Crystal record: NbMo2B6 (R-3m)

NbMo2B6 was derived from NbB2 (P6/mmm) by replacing 66.7% of the Nb by Mo in an ordered pattern.

Method
The geometry is from PBEsol (VASP, 520 eV cutoff) under symmetry constraints. Values from the machine-learned potential PET-OMAD-S follow a separate relaxation.

Computing times, on virtual CPUs of a shared server
Method | k-points | One run
PBEsol (VASP) | 7×7×7 | not given
r2SCAN (GPAW) | 7×7×7 | 2.8 min on 2 CPUs
PET-OMAD-S | n/a | under 1 s on 1 CPU
One run is the wall time to compute the 9-atom cell from scratch, at fixed geometry with those k-points, plus any analysis of its bands, orbitals and charges, which differs between methods.

The thermal expansion is from quasi-harmonic theory to first order, for the perfect crystal. Against 85 measured crystals, PBEsol's mean coefficient was typically 8% off in insulators and 12% in metals, mostly too low, and one time in ten a quarter off or more. The phonons were computed in supercells, with k-meshes of their own and a smearing of 0.3 eV. The learned potential's expansion is only a rough guide: typically 10% off PBEsol's, and at times a third or more. A metal's electrons add a small part, which the learned potential leaves out. The heat capacity is that of harmonic phonons and any free electrons at the static lattice, with the work of expansion. Against 97 measured crystals, PBEsol's heat capacity was typically 1.5% off, and one time in ten 5% or more.

Properties
Property | Method and value
Formation energy (eV/atom) | PBEsol gives −0.501, PET-OMAD-S gives −0.482
Volume per atom (Å³) | PBEsol gives 8.81, PET-OMAD-S gives 8.78
Mean linear thermal expansion coefficient at 300 K (10⁻⁶/K) | PBEsol gives 6.37, PET-OMAD-S gives 9.65
Heat capacity at constant pressure at 300 K (J/(K·mol of atoms)) | PBEsol gives 17.0, PET-OMAD-S gives 17.3

It has no band gap in PBEsol, and the states at the Fermi level are mainly Mo d.

Stability
At 0 K, PBEsol finds no imaginary vibration at the zone centre. Its PBEsol energy of mixing from NbB2 and MoB2 in the P6/mmm structure is −10 meV/atom.

Structure
Trigonal, R-3m (No. 166, hexagonal axes), with a = 5.292 Å, c = 9.806 Å
B 18g (0, 0.3290, 1/2)
Nb 3a (0, 0, 0)
Mo 6c (0, 0, 0.321)